Relaxed structures from a DFT study of Ge on Ti's site in BaTiO3 (R3m)

They can include metastable forms and reference structures, such as a clean host or a free molecule. Learned potentials proposed many of the starting structures, and made any amorphous part.

A periodic cell (Ba12GeO36Ti11), relaxed in r2SCAN:
60
Lattice="-5.6797 6.5584 -4.6628 2.8399 8.198 4.6628 5.6797 6.5584 -4.6628" pbc="T T T"
Ba 0.004 13.118 -9.274
Ba 0 9.86 -6.979
O -2.837 9.811 -6.895
O 2.845 9.805 -6.894
O -1.381 12.318 -6.884
O 1.391 12.319 -6.882
O 0.002 14.714 -6.877
O 1.448 17.235 -6.899
Ge 0.002 13.11 -5.829
Ba 0 6.558 -4.659
Ba -2.831 11.478 -4.669
Ba 2.837 11.477 -4.66
O -2.836 6.542 -4.565
O 2.841 6.544 -4.57
O -4.279 9.032 -4.572
O -1.385 9.047 -4.567
O 1.393 9.047 -4.569
O 4.286 9.028 -4.571
O 0.006 11.514 -4.603
O -1.392 13.923 -4.603
O 1.39 13.922 -4.608
O 4.223 13.955 -4.569
O 2.829 16.361 -4.568
O 1.401 18.874 -4.575
Ti 0.003 9.829 -3.572
Ti 5.685 9.81 -3.559
Ti 2.829 14.752 -3.579
Ba 0.007 3.281 -2.33
Ba -2.857 8.189 -2.322
Ba 2.866 8.188 -2.32
Ba 0.001 13.115 -2.308
Ba 5.676 13.115 -2.32
O 4.275 15.584 -2.253
O -1.387 5.76 -2.227
O 1.394 5.766 -2.233
O 0.003 8.192 -2.246
O -1.441 10.683 -2.246
O 1.445 10.684 -2.235
O 4.231 10.68 -2.23
O -2.832 13.098 -2.242
O 2.833 13.098 -2.239
O -1.394 15.582 -2.241
O 1.394 15.586 -2.249
Ti 5.686 16.379 -1.252
Ti 0.004 6.553 -1.245
Ti -2.84 11.481 -1.247
Ti 2.838 11.48 -1.24
Ti -0.007 16.385 -1.248
Ba -0.002 9.847 0
Ba 5.676 9.841 0.001
O 0.002 4.884 0.105
O 1.456 7.395 0.099
O 2.848 9.804 0.1
O -1.399 12.311 0.099
O 1.386 12.322 0.112
O 4.294 12.326 0.109
Ti 2.851 8.188 1.085
Ti -0.028 13.128 1.112
Ti 5.704 13.125 1.107
O 1.406 9.023 2.412

A periodic cell (Ba12GeO36Ti11, charge +2), relaxed in r2SCAN:
60
Lattice="-5.6797 6.5584 -4.6628 2.8399 8.198 4.6628 5.6797 6.5584 -4.6628" pbc="T T T"
Ba -0.043 9.841 -6.99
O -1.339 12.348 -7.029
O -2.837 9.805 -6.904
O 2.847 9.821 -6.877
O 1.429 12.289 -6.905
O -0.008 14.776 -6.919
O 1.463 17.238 -6.914
Ge 0.091 13.171 -6.103
Ti 2.69 8.289 -5.802
O 1.49 13.99 -4.687
O -2.815 6.545 -4.55
O 2.812 6.551 -4.582
O 4.278 9.032 -4.564
O -1.339 9.102 -4.559
O 1.402 9.108 -4.588
Ba 2.825 11.5 -4.623
O -0.305 12.059 -4.606
O -1.09 13.435 -4.615
O 4.264 13.98 -4.564
Ba 0.009 16.409 -4.643
O 2.861 16.405 -4.571
Ti 5.653 9.782 -3.571
Ti 2.819 14.772 -3.621
Ti -0.051 9.668 -3.303
Ba -2.836 8.196 -2.337
O 0.006 8.203 -2.254
Ba 2.834 8.178 -2.284
O -1.401 10.656 -2.252
O 1.412 10.676 -2.279
O -2.806 13.094 -2.253
Ba 5.642 13.12 -2.302
O -1.372 15.548 -2.272
O 1.403 15.586 -2.253
O -1.377 5.763 -2.213
O 1.396 5.761 -2.23
O 4.235 10.667 -2.244
Ba 0.043 13.131 -2.201
O 2.838 13.073 -2.244
O 4.283 15.621 -2.216
Ti 0.005 16.386 -1.267
Ti -2.876 11.48 -1.235
Ti 2.867 11.489 -1.24
Ti -0.002 6.425 -1.147
Ba 2.776 4.854 0.008
O 7.074 12.303 0.048
Ba 2.828 14.73 0.011
O 1.371 2.467 0.078
O -0.029 4.915 0.071
O 1.495 7.356 0.104
O 2.92 9.684 0.083
Ba -0.014 9.853 0.069
O -1.379 12.321 0.103
O 1.414 12.284 0.113
O 4.281 12.302 0.084
Ti 0.003 13.107 1.098
Ti 5.713 13.151 1.084
Ti 2.644 8.253 1.293
Ba 2.844 11.467 2.323
O 1.422 9.011 2.396
Ba 2.837 8.192 4.638

A periodic cell (Ba12GeO36Ti11, charge -2), relaxed in r2SCAN:
60
Lattice="-5.6797 6.5584 -4.6628 2.8399 8.198 4.6628 5.6797 6.5584 -4.6628" pbc="T T T"
Ba 0.002 13.141 -9.272
Ba 0.003 9.85 -6.965
O 1.516 12.151 -7.022
O -2.866 9.786 -6.912
O 2.854 9.781 -6.93
Ti 2.866 8.249 -5.846
Ge -0.02 13.037 -5.782
Ba -0.003 16.376 -4.656
O -2.844 6.537 -4.588
O 2.829 6.524 -4.577
Ba 0.009 6.564 -4.633
O -1.433 9.005 -4.553
O 1.406 9.007 -4.568
O 4.226 9.065 -4.644
Ba -2.83 11.486 -4.637
Ba 2.822 11.505 -4.629
O 4.252 13.987 -4.58
O 2.836 16.411 -4.567
O -0.006 11.365 -4.511
O 1.523 13.996 -4.415
Ti -2.838 4.973 -3.527
Ti -0.005 9.782 -3.491
Ti 5.717 9.84 -3.488
Ti 2.898 14.806 -3.519
O 5.623 8.377 -2.414
Ba 0.006 3.299 -2.312
O 4.14 5.621 -2.325
O -1.411 5.76 -2.28
O 1.373 5.77 -2.255
Ba -2.867 8.193 -2.285
Ba 2.864 8.204 -2.293
O 4.222 10.72 -2.273
O 7.096 10.693 -2.296
Ba 0.009 13.127 -2.312
Ba 5.676 13.133 -2.294
O -0.011 8.201 -2.247
O -1.469 10.652 -2.244
O 1.434 10.653 -2.239
O -2.872 13.093 -2.201
O 2.857 13.118 -2.206
O -1.429 15.591 -2.212
O 1.398 15.628 -2.208
O 4.273 15.599 -2.225
Ti 0.013 6.528 -1.173
Ti -2.809 11.519 -1.182
Ti 2.849 11.526 -1.188
Ti 0 16.418 -1.218
O -0.032 4.998 0.022
Ba 0.006 9.864 0.018
O -1.418 12.284 0.022
O 1.399 2.52 0.054
O 1.396 7.405 0.085
O 2.827 9.82 0.104
O 1.421 12.285 0.058
O 4.24 12.265 0.082
O 7.057 12.275 0.06
O 4.131 7.391 0.221
Ti 2.802 8.246 1.148
Ti 5.708 13.134 1.115
O 1.392 9.012 2.446

A periodic cell (Ba12GeO36Ti11, charge +1, atomic moments summing to 0.9 μB), relaxed in r2SCAN:
60
Lattice="-5.6797 6.5584 -4.6628 2.8399 8.198 4.6628 5.6797 6.5584 -4.6628" pbc="T T T"
Ba -0.012 13.114 -9.291
Ba -0.022 9.859 -6.969
O -2.831 9.816 -6.901
O 2.851 9.815 -6.904
O -1.391 12.312 -6.922
O 1.364 12.341 -6.882
O 0.007 14.737 -6.913
O 1.462 17.232 -6.905
Ti 2.734 8.239 -5.825
Ge -0.031 13.1 -5.803
O -1.34 13.907 -4.657
O -2.844 6.545 -4.561
Ba -0.014 6.55 -4.642
O 2.859 6.532 -4.584
O -4.282 9.043 -4.566
O -1.372 9.043 -4.577
O 1.463 9.01 -4.634
O 4.304 9.037 -4.577
Ba -2.831 11.488 -4.648
O 0.019 11.524 -4.638
Ba 2.822 11.481 -4.64
O 1.418 13.939 -4.614
O 4.243 13.96 -4.585
O 2.85 16.366 -4.579
O 1.438 18.851 -4.612
Ti 2.821 14.746 -3.574
Ti 5.671 9.769 -3.53
Ti -0.094 9.802 -3.439
Ba -0.003 3.269 -2.319
O 1.406 5.76 -2.256
Ba -2.854 8.182 -2.3
O 0.018 8.232 -2.292
Ba 2.846 8.182 -2.293
O -1.382 10.656 -2.297
O 1.465 10.685 -2.252
O -2.806 13.079 -2.258
Ba -0.001 13.124 -2.311
Ba 5.662 13.125 -2.306
O 4.295 15.586 -2.257
O -1.386 5.768 -2.231
O 4.25 10.681 -2.244
O 2.848 13.103 -2.248
O -1.376 15.582 -2.246
O 1.407 15.589 -2.248
Ti -0.017 6.481 -1.178
Ti -2.923 11.514 -1.182
Ti 2.837 11.467 -1.236
Ti -0.002 16.381 -1.244
Ba -0.013 9.845 0.025
Ba 5.666 9.838 0.026
O 0.008 4.933 0.061
O 1.461 7.394 0.074
O 2.866 9.815 0.072
O -1.391 12.309 0.091
O 1.393 12.322 0.102
O 4.309 12.328 0.109
Ti -0.022 13.106 1.102
Ti 5.669 13.145 1.144
Ti 2.755 8.235 1.16
O 1.477 8.988 2.353

A periodic cell (Ba26GeO78Ti25), relaxed in r2SCAN:
130
Lattice="-2.8399 11.4772 -4.6628 -8.5196 -1.6396 -9.3255 -5.6797 6.5584 9.3255" pbc="T T T"
Ba -11.361 9.834 -13.938
O -9.916 4.108 -11.552
O -9.976 9.036 -11.539
Ge -11.359 9.834 -10.497
O -11.359 8.229 -9.263
Ba -8.522 8.197 -9.328
O -12.757 10.642 -9.257
O -9.964 10.642 -9.259
O -8.524 3.241 -9.214
O -9.97 5.767 -9.222
O -7.142 10.667 -9.22
O -14.189 13.079 -9.226
Ti -8.521 1.611 -8.222
Ti -11.359 6.564 -8.241
Ti -8.527 11.47 -8.238
Ba -8.52 4.917 -6.994
Ba -11.359 9.836 -6.979
Ba -5.677 9.836 -6.981
O -8.522 -0.042 -6.873
O -9.968 2.479 -6.89
O -7.076 2.475 -6.891
O -11.36 4.909 -6.909
O -5.68 4.894 -6.894
O -12.797 7.398 -6.9
O -9.917 7.4 -6.899
O -7.122 7.393 -6.89
O -8.527 9.813 -6.898
O -12.754 12.304 -6.899
O -9.969 12.302 -6.896
Ti -11.36 3.282 -5.913
Ti -5.68 3.279 -5.912
Ti -8.514 8.197 -5.906
Ti -11.362 13.115 -5.905
Ba -8.52 1.631 -4.664
Ba -11.36 6.559 -4.656
Ba -5.673 6.564 -4.656
Ba -14.199 11.481 -4.654
Ba -8.515 11.472 -4.655
O -5.693 1.598 -4.56
O -9.919 4.116 -4.566
O -7.124 4.112 -4.562
O -4.236 4.11 -4.56
O -8.52 6.533 -4.566
O -12.757 9.03 -4.561
O -9.962 9.03 -4.56
O -7.066 9.038 -4.555
O -4.281 9.029 -4.565
O -11.362 11.45 -4.559
O -5.685 11.452 -4.565
O -15.596 13.944 -4.566
O -9.917 13.95 -4.565
O -12.815 13.953 -4.555
Ti -8.519 4.916 -3.58
Ti -2.838 4.92 -3.576
Ti -11.361 9.83 -3.573
Ti -5.658 9.844 -3.56
Ti -14.22 14.765 -3.56
Ba -11.359 3.277 -2.318
Ba -5.679 3.273 -2.329
Ba -14.201 8.188 -2.315
Ba -8.517 8.196 -2.326
Ba -2.84 8.219 -2.322
Ba -11.364 13.116 -2.328
Ba -5.66 13.1 -2.321
O -4.249 0.825 -2.242
O -2.843 3.246 -2.231
O -8.522 3.25 -2.23
O -12.757 5.749 -2.229
O -7.077 5.748 -2.232
O -4.283 5.749 -2.228
O -9.963 5.751 -2.232
O -11.36 8.17 -2.231
O -5.682 8.166 -2.231
O -12.804 10.664 -2.227
O -9.92 10.669 -2.229
O -7.129 10.668 -2.228
O -4.225 10.677 -2.212
O -14.199 13.082 -2.229
O -8.522 13.089 -2.229
O -12.752 15.588 -2.229
Ti -5.682 6.552 -1.25
Ti -2.839 1.63 -1.243
Ti -11.364 6.55 -1.242
Ti -14.197 11.469 -1.246
Ti -8.525 11.468 -1.249
Ba -8.528 4.915 0.009
Ba -2.835 4.915 0.005
Ba -11.366 9.827 0.01
Ba -5.676 9.836 -0.004
Ba -8.514 14.75 0.004
O -4.285 2.47 0.1
O -1.402 2.47 0.102
O -11.359 4.893 0.099
O -5.677 4.893 0.101
O -12.803 7.389 0.102
O -9.917 7.391 0.102
O -7.125 7.388 0.102
O -4.228 7.409 0.102
O -8.522 9.811 0.102
O -12.754 12.306 0.102
O -9.96 12.307 0.102
O -7.058 12.307 0.102
O -11.357 14.73 0.1
Ti -5.677 3.273 1.085
Ti -8.525 8.193 1.085
Ti -11.357 13.113 1.083
Ti -5.674 13.111 1.084
Ba -11.38 6.541 2.343
Ba -5.68 6.56 2.334
Ba -8.516 11.475 2.336
O -7.121 4.111 2.432
O -4.234 4.117 2.433
O -8.519 6.532 2.436
O -9.963 9.03 2.435
O -7.073 9.033 2.435
O -5.672 11.453 2.426
O -9.908 13.948 2.43
O -7.11 13.942 2.419
O -8.514 16.366 2.431
Ti -8.516 4.912 3.413
Ti -5.68 9.837 3.419
Ti -8.513 14.756 3.417
Ba -8.524 8.193 4.67
O -4.282 5.749 4.762
O -7.076 5.751 4.767
O -5.678 8.169 4.761
O -7.121 10.67 4.764
O -8.516 13.089 4.76
Ti -5.678 6.555 5.755
O -7.127 7.387 7.096

A periodic cell (Ba26GeO78Ti25, charge +2), relaxed in r2SCAN:
130
Lattice="-2.8399 11.4772 -4.6628 -8.5196 -1.6396 -9.3255 -5.6797 6.5584 9.3255" pbc="T T T"
O -9.947 9.003 -11.559
O -9.928 4.127 -11.525
Ge -11.309 9.876 -10.786
Ba -8.536 8.207 -9.294
O -11.668 8.767 -9.258
O -12.459 10.126 -9.259
O -9.868 10.71 -9.305
O -8.557 3.278 -9.197
O -10.036 5.881 -9.198
O -7.112 10.679 -9.22
O -14.143 13.036 -9.245
Ti -8.538 11.477 -8.269
Ti -8.541 1.652 -8.249
Ti -11.405 6.352 -7.984
Ba -8.521 4.909 -6.957
Ba -5.717 9.85 -6.988
O -8.55 0.017 -6.892
O -9.987 2.474 -6.868
O -7.093 2.479 -6.883
O -11.379 4.905 -6.895
O -5.699 4.895 -6.881
O -12.801 7.408 -6.876
O -9.975 7.417 -6.901
O -7.15 7.389 -6.881
O -8.537 9.804 -6.891
O -12.772 12.265 -6.937
O -9.987 12.311 -6.89
Ba -11.334 9.855 -6.849
Ti -5.707 3.266 -5.897
Ti -8.525 8.205 -5.893
Ti -11.363 13.119 -5.896
Ti -11.365 3.106 -5.787
Ba -8.534 11.482 -4.655
Ba -8.504 1.626 -4.627
O -5.676 1.638 -4.555
O -8.546 6.52 -4.559
Ba -5.715 6.549 -4.639
Ba -11.372 6.551 -4.594
O -7.079 9.027 -4.561
O -4.28 8.997 -4.603
O -5.709 11.432 -4.58
Ba -14.212 11.478 -4.589
O -15.612 13.94 -4.566
O -12.83 13.942 -4.568
O -9.935 13.946 -4.562
O -9.94 4.099 -4.546
O -7.148 4.098 -4.547
O -4.239 4.129 -4.548
O -12.76 9.038 -4.537
O -9.968 9.033 -4.535
O -11.373 11.453 -4.538
Ti -8.548 4.912 -3.57
Ti -2.86 4.924 -3.558
Ti -14.214 14.748 -3.585
Ti -11.37 9.83 -3.545
Ti -5.721 9.884 -3.532
O -4.206 10.683 -2.364
Ba -11.378 3.295 -2.291
Ba -5.69 3.28 -2.315
Ba -14.216 8.203 -2.315
Ba -8.532 8.188 -2.321
Ba -2.87 8.181 -2.285
Ba -11.374 13.123 -2.317
Ba -5.714 13.089 -2.321
O -4.247 0.846 -2.227
O -8.546 3.24 -2.216
O -2.852 3.263 -2.226
O -7.082 5.748 -2.219
O -12.762 5.76 -2.231
O -9.977 5.752 -2.219
O -4.292 5.753 -2.209
O -11.368 8.182 -2.215
O -5.685 8.165 -2.222
O -12.818 10.682 -2.203
O -9.916 10.674 -2.21
O -7.112 10.658 -2.239
O -14.211 13.096 -2.216
O -8.526 13.077 -2.206
O -12.769 15.59 -2.229
Ti -2.86 1.644 -1.253
Ti -11.372 6.561 -1.235
Ti -5.7 6.556 -1.234
Ti -14.211 11.492 -1.23
Ti -8.551 11.472 -1.226
Ba -8.531 4.917 0.015
Ba -2.863 4.896 0.019
Ba -11.375 9.838 0.022
Ba -5.769 9.781 0.031
Ba -8.571 14.748 0.029
O -4.295 2.466 0.126
O -1.417 2.483 0.108
O -11.377 4.893 0.102
O -5.683 4.887 0.127
O -12.825 7.408 0.103
O -9.934 7.393 0.106
O -7.147 7.381 0.114
O -4.242 7.454 0.143
O -8.534 9.813 0.113
O -12.778 12.312 0.122
O -9.965 12.31 0.116
O -7.003 12.3 0.124
O -11.388 14.727 0.114
Ti -5.702 3.273 1.098
Ti -8.553 8.183 1.094
Ti -11.386 13.107 1.101
Ti -5.872 13.137 1.366
Ba -11.352 6.574 2.329
O -7.136 4.103 2.446
O -8.533 6.537 2.439
Ba -5.726 6.522 2.361
O -9.975 9.034 2.441
Ba -8.576 11.454 2.373
O -5.677 11.484 2.432
O -9.919 13.944 2.446
O -7.102 13.919 2.408
O -8.53 16.352 2.441
O -4.238 4.099 2.471
O -7.07 9.045 2.452
Ti -8.553 4.911 3.422
Ti -5.705 9.814 3.462
Ti -8.664 14.82 3.533
Ba -8.533 8.2 4.681
O -4.287 5.726 4.782
O -7.076 5.753 4.772
O -5.682 8.177 4.751
O -7.121 10.68 4.767
O -8.523 13.103 4.779
Ti -5.694 6.55 5.751
O -7.133 7.393 7.09
Ba -5.703 6.58 9.282

A periodic cell (Ba26GeO78Ti25, charge -2), relaxed in r2SCAN:
130
Lattice="-2.8399 11.4772 -4.6628 -8.5196 -1.6396 -9.3255 -5.6797 6.5584 9.3255" pbc="T T T"
Ba -11.35 9.838 -13.966
O -9.821 8.907 -11.677
O -9.924 4.107 -11.574
Ge -11.376 9.74 -10.525
O -8.51 3.331 -9.272
Ba -8.528 8.199 -9.322
O -9.964 5.73 -9.229
O -11.377 8.075 -9.165
O -7.064 10.686 -9.225
O -14.23 13.122 -9.231
O -12.931 10.698 -9.105
O -9.793 10.714 -9.098
Ti -8.511 1.603 -8.252
Ti -11.354 6.496 -8.205
Ti -8.46 11.519 -8.198
O -8.52 0.212 -7.061
Ba -8.514 4.916 -6.99
Ba -11.35 9.843 -7.003
Ba -5.67 9.838 -6.986
O -9.984 2.517 -6.915
O -7.054 2.516 -6.92
O -11.377 4.899 -6.872
O -5.669 4.908 -6.896
O -12.819 7.387 -6.881
O -9.908 7.38 -6.884
O -7.112 7.382 -6.904
O -8.48 9.811 -6.871
O -12.768 12.328 -6.884
O -9.942 12.336 -6.869
Ti -11.355 3.257 -5.893
Ti -5.681 3.272 -5.904
Ti -8.49 8.212 -5.891
Ti -11.382 13.131 -5.89
Ba -8.515 1.588 -4.668
Ba -11.347 6.561 -4.657
Ba -5.683 6.555 -4.656
O -5.65 1.653 -4.574
O -9.914 4.095 -4.563
O -7.117 4.099 -4.57
O -4.231 4.125 -4.567
O -8.514 6.509 -4.559
O -12.758 9.027 -4.569
O -9.962 9.025 -4.569
O -7.111 8.99 -4.575
O -4.288 9.003 -4.606
O -11.349 11.44 -4.571
Ba -14.194 11.482 -4.644
Ba -8.514 11.477 -4.65
O -5.688 11.451 -4.593
O -15.589 13.926 -4.612
O -12.745 13.926 -4.583
O -9.902 13.954 -4.55
Ti -8.514 4.902 -3.571
Ti -2.837 4.919 -3.57
Ti -11.354 9.836 -3.574
Ti -5.646 9.852 -3.577
Ti -14.234 14.754 -3.566
Ba -11.355 3.285 -2.317
Ba -5.681 3.281 -2.318
Ba -14.189 8.202 -2.331
O -11.339 8.167 -2.253
Ba -8.513 8.192 -2.332
Ba -2.831 8.182 -2.323
O -4.375 10.54 -2.336
Ba -11.369 13.117 -2.328
Ba -5.651 13.101 -2.316
O -4.219 0.85 -2.213
O -8.515 3.259 -2.241
O -2.849 3.261 -2.247
O -7.079 5.727 -2.227
O -4.28 5.743 -2.229
O -12.753 5.751 -2.232
O -9.953 5.75 -2.243
O -5.701 8.13 -2.237
O -12.788 10.652 -2.25
O -9.928 10.67 -2.234
O -7.153 10.669 -2.239
O -14.172 13.061 -2.249
O -8.52 13.093 -2.229
O -12.725 15.596 -2.24
Ti -2.814 1.657 -1.232
Ti -11.356 6.555 -1.242
Ti -5.674 6.552 -1.238
Ti -14.195 11.437 -1.227
Ti -8.519 11.48 -1.238
O -1.415 2.502 0.033
Ba -8.522 4.91 0.011
Ba -2.835 4.911 0.007
O -12.776 7.418 0.031
Ba -11.361 9.839 0
Ba -5.681 9.834 0.009
Ba -8.539 14.763 0.005
O -4.268 2.473 0.115
O -11.337 4.894 0.062
O -5.681 4.883 0.107
O -9.92 7.388 0.104
O -7.128 7.387 0.102
O -4.256 7.352 0.106
O -8.523 9.807 0.099
O -12.755 12.324 0.093
O -9.978 12.307 0.096
O -7.136 12.316 0.099
O -11.36 14.74 0.097
Ti -5.677 3.277 1.1
Ti -8.525 8.193 1.096
Ti -11.366 13.115 1.093
Ti -5.747 13.146 1.122
Ba -11.39 6.538 2.348
Ba -5.686 6.553 2.344
Ba -8.535 11.474 2.343
O -7.11 4.118 2.44
O -4.24 4.108 2.437
O -8.52 6.541 2.428
O -9.956 9.029 2.424
O -7.084 9.028 2.432
O -7.144 13.947 2.443
O -9.917 13.95 2.415
O -8.52 16.379 2.433
O -5.717 11.452 2.462
Ti -8.532 4.924 3.428
Ti -5.679 9.842 3.423
Ti -8.534 14.764 3.431
Ba -8.509 8.206 4.666
O -7.06 5.76 4.766
O -4.284 5.764 4.771
O -5.682 8.178 4.77
O -7.128 10.666 4.77
O -8.525 13.096 4.763
Ti -5.672 6.562 5.755
O -7.113 7.396 7.097

A periodic cell (Ba12GeO36Ti11, charge +2), relaxed in HSE06:
60
Lattice="-5.6797 6.5584 -4.6628 2.8399 8.198 4.6628 5.6797 6.5584 -4.6628" pbc="T T T"
O -2.844 9.779 -6.882
O 2.839 9.814 -6.853
O 1.403 12.306 -6.895
O -0.022 14.759 -6.906
O 1.489 17.24 -6.905
Ge -0.009 13.119 -6.218
Ti 2.672 8.315 -5.809
Ba 0.017 16.392 -4.663
O 2.801 6.525 -4.576
O 4.286 9.032 -4.552
O 1.409 9.113 -4.567
Ba 2.8 11.53 -4.639
O -0.281 12.089 -4.639
O -1.032 13.405 -4.645
O 1.578 14.046 -4.582
O 2.888 16.429 -4.554
O -2.815 6.533 -4.536
O -1.323 9.118 -4.527
O 4.3 13.997 -4.54
Ti 5.64 9.779 -3.615
Ti 2.863 14.796 -3.63
Ti -0.06 9.642 -3.305
O 4.296 5.762 -2.397
Ba 2.787 18.03 -2.352
Ba -2.86 8.184 -2.328
Ba 2.811 8.179 -2.289
O 1.43 10.681 -2.253
Ba 5.639 13.111 -2.318
O -1.359 15.541 -2.255
O -1.381 5.774 -2.183
O 1.36 5.767 -2.206
O 0.005 8.209 -2.249
O -1.392 10.668 -2.242
O 4.226 10.669 -2.231
O -2.8 13.082 -2.237
Ba 0.06 13.135 -2.232
O 2.859 13.057 -2.206
O 1.405 15.611 -2.212
O 4.301 15.65 -2.178
Ti -2.865 11.466 -1.271
Ti 2.869 11.482 -1.28
Ti -0.004 16.375 -1.299
Ti -0.015 6.403 -1.158
Ba 2.787 4.859 -0.007
O 7.053 12.304 0.047
Ba 2.824 14.721 0.01
O 1.35 2.479 0.101
O -0.035 4.906 0.081
O 1.516 7.353 0.126
O 2.932 9.666 0.106
Ba -0.022 9.869 0.06
O -1.364 12.342 0.116
O 1.394 12.297 0.137
O 4.283 12.294 0.105
Ti 5.696 13.135 1.016
Ti -0.001 13.114 1.06
Ti 2.624 8.263 1.28
Ba 2.845 11.47 2.304
O 1.425 9.014 2.388
Ba 2.838 8.185 4.601

A periodic cell (Ba12GeO36Ti11, charge +1, net moment 1 μB), relaxed in HSE06:
60
Lattice="-5.6797 6.5584 -4.6628 2.8399 8.198 4.6628 5.6797 6.5584 -4.6628" pbc="T T T"
Ba -0.03 9.855 -6.984
O -2.829 9.778 -6.868
O 2.868 9.817 -6.886
O -0.02 14.733 -6.916
O 1.498 17.232 -6.882
O 1.222 12.338 -6.712
Ge -0.222 13.177 -5.886
Ti 2.718 8.275 -5.848
O 0.067 11.64 -4.801
Ba -2.845 11.467 -4.656
O -1.374 13.921 -4.659
O 2.844 6.523 -4.59
O 1.46 9.025 -4.611
O 4.321 9.04 -4.561
Ba 2.824 11.5 -4.64
O 4.25 13.974 -4.562
O 2.887 16.396 -4.565
O 1.431 18.866 -4.604
O -2.85 6.499 -4.477
O -1.351 9.051 -4.543
O 1.488 14.044 -4.524
Ti 5.665 9.753 -3.571
Ti 2.837 14.786 -3.61
Ti -0.083 9.67 -3.384
Ba 0.01 13.134 -2.376
O 4.182 5.785 -2.29
Ba -2.883 8.151 -2.288
O 0 8.23 -2.287
Ba 2.807 8.195 -2.307
O -1.347 10.669 -2.322
O 1.473 10.687 -2.265
Ba 5.671 13.132 -2.331
O -1.403 5.749 -2.199
O 1.344 5.768 -2.227
O 4.251 10.68 -2.235
O -2.794 13.048 -2.233
O 2.867 13.077 -2.215
O -1.349 15.572 -2.226
O 1.42 15.601 -2.187
O 4.333 15.618 -2.214
Ti 2.863 11.473 -1.3
Ti 0.014 16.389 -1.277
Ti -0.023 6.399 -1.17
Ti -2.885 11.504 -1.24
Ba -0.024 9.826 0.024
Ba 5.673 9.838 0.003
Ba -2.824 14.742 -0.004
Ba 2.839 14.728 0.005
O 1.386 2.489 0.124
O 0.01 4.922 0.074
O 1.466 7.393 0.096
O 2.852 9.79 0.096
O -1.355 12.306 0.123
O 1.408 12.302 0.089
O 4.32 12.318 0.122
Ti 0.063 13.047 1.032
Ti 5.711 13.158 1.049
Ti 2.716 8.266 1.132
Ba 2.862 11.445 2.323
O 1.492 8.987 2.37

A periodic cell (Ba12GeO36Ti11), relaxed in HSE06:
60
Lattice="-5.6797 6.5584 -4.6628 2.8399 8.198 4.6628 5.6797 6.5584 -4.6628" pbc="T T T"
Ba 0.002 13.116 -9.28
Ba -0.001 9.866 -6.996
O -2.842 9.796 -6.878
O 2.846 9.791 -6.875
O -1.377 12.321 -6.857
O 1.387 12.32 -6.859
O 0.002 14.71 -6.855
O 1.46 17.244 -6.879
Ge 0.004 13.111 -5.866
Ba 2.835 11.477 -4.686
O 0.002 11.499 -4.582
O -1.409 13.932 -4.579
O 1.41 13.933 -4.581
O -2.836 6.527 -4.545
O 2.841 6.529 -4.55
O 4.298 9.035 -4.548
O -1.373 9.057 -4.547
O 1.376 9.06 -4.546
O 4.208 13.962 -4.546
O 2.829 16.343 -4.549
Ti -0.002 9.833 -3.611
Ti 5.683 9.824 -3.608
Ti 2.832 14.756 -3.614
Ba -2.865 8.184 -2.338
Ba 2.872 8.184 -2.337
Ba -0.001 13.115 -2.335
Ba 5.678 13.113 -2.344
O -1.376 5.765 -2.212
O 1.38 5.771 -2.216
O 0.001 8.181 -2.227
O -1.45 10.691 -2.222
O 1.454 10.69 -2.215
O 4.221 10.687 -2.212
O -2.832 13.085 -2.225
O 2.832 13.084 -2.221
O -1.382 15.588 -2.222
O 1.383 15.589 -2.223
O 4.293 15.591 -2.225
Ti 0.001 6.561 -1.289
Ti -2.838 11.485 -1.29
Ti 2.839 11.48 -1.285
Ti -0.007 16.386 -1.29
Ti 5.688 16.382 -1.29
Ba 2.85 4.92 -0.029
Ba 0 9.841 -0.016
Ba 5.678 9.833 -0.026
Ba 2.842 14.753 -0.013
O 1.387 2.48 0.112
O 0.001 4.877 0.116
O 1.473 7.402 0.119
O 2.85 9.785 0.118
O -1.385 12.315 0.12
O 1.378 12.322 0.128
O 4.304 12.329 0.123
O 7.069 12.323 0.11
Ti 2.85 8.19 1.049
Ti -0.017 13.123 1.063
Ti 5.697 13.121 1.058
Ba 2.844 11.478 2.316
O 1.392 9.032 2.436

A periodic cell (Ba12GeO36Ti11, charge -2), relaxed in HSE06:
60
Lattice="-5.6797 6.5584 -4.6628 2.8399 8.198 4.6628 5.6797 6.5584 -4.6628" pbc="T T T"
O 1.476 12.149 -7.006
O -1.464 12.155 -6.98
O -2.848 9.799 -6.893
O 2.838 9.78 -6.906
O 1.45 17.272 -6.921
Ge -0.02 12.9 -5.904
Ba 5.67 6.571 -4.651
Ba -0.018 16.326 -4.691
O -2.861 6.538 -4.565
Ba 0.003 6.538 -4.631
O 4.244 9.106 -4.628
O -0.007 11.312 -4.55
Ba 2.832 11.5 -4.643
O 2.858 16.419 -4.554
O 2.854 6.505 -4.539
O -1.415 8.993 -4.514
O 1.403 8.994 -4.527
O 4.27 14.009 -4.547
O 1.598 14.012 -4.354
Ti 5.674 9.8 -3.567
Ti -0.005 9.738 -3.542
Ti 2.92 14.807 -3.534
O 5.649 8.427 -2.451
Ba 0 13.122 -2.361
Ba 0 3.311 -2.344
Ba -2.88 8.181 -2.304
Ba 2.86 8.193 -2.307
Ba 5.669 13.118 -2.312
Ba 2.833 17.989 -2.341
O -1.396 5.796 -2.23
O 1.381 5.791 -2.22
O -0.006 8.218 -2.225
O -1.477 10.685 -2.235
O 1.453 10.693 -2.223
O 4.211 10.734 -2.243
O -2.888 13.103 -2.156
O 2.876 13.113 -2.164
O -1.406 15.622 -2.177
O 1.395 15.638 -2.18
O 4.298 15.61 -2.172
Ti -2.851 11.475 -1.263
Ti -0.013 16.419 -1.258
Ti -0.011 6.512 -1.199
Ti 2.841 11.512 -1.218
Ti 5.694 16.447 -1.232
O 1.4 2.556 0.047
Ba 2.827 4.931 0.011
O -0.021 5.033 0.039
Ba 0.008 9.868 -0.026
O 1.397 7.442 0.126
O 2.815 9.841 0.12
O -1.38 12.308 0.054
O 1.406 12.316 0.096
O 4.272 12.279 0.116
O 7.047 12.269 0.083
O 4.071 7.427 0.291
Ti 2.754 8.243 1.116
Ti -0.056 13.145 1.054
Ti 5.721 13.104 1.073
O 1.381 9.044 2.493
